Relaxed structures: PbF2

The crystal structure of PbF2 was changed from fluorite to rutile or Pnma. The composition was held, and the atoms and the lattice relaxed within each structure's symmetry.

PbF2 (P42/mnm), relaxed in r2SCAN (VASP):
{"group": "P4_2/mnm", "cell": {"a": 5.573, "c": 3.945}, "sites": [["F", "4f", 0.1905, 0.8095, 0.5], ["Pb", "2a", 0, 0, 0]]}

PbF2 (Pnma), relaxed in r2SCAN (VASP):
{"group": "Pnma", "cell": {"a": 6.407, "b": 3.879, "c": 7.666}, "sites": [["F", "4c", 0.0276, 0.25, 0.1543], ["F", "4c", 0.1405, 0.25, 0.5642], ["Pb", "4c", 0.245, 0.25, 0.8938]]}

PbF2 (Pnma), relaxed in LDA (Quantum ESPRESSO):
{"group": "Pnma", "cell": {"a": 6.26, "b": 3.786, "c": 7.513}, "sites": [["F", "4c", 0.0308, 0.25, 0.1576], ["F", "4c", 0.14, 0.25, 0.5635], ["Pb", "4c", 0.2452, 0.25, 0.8894]]}
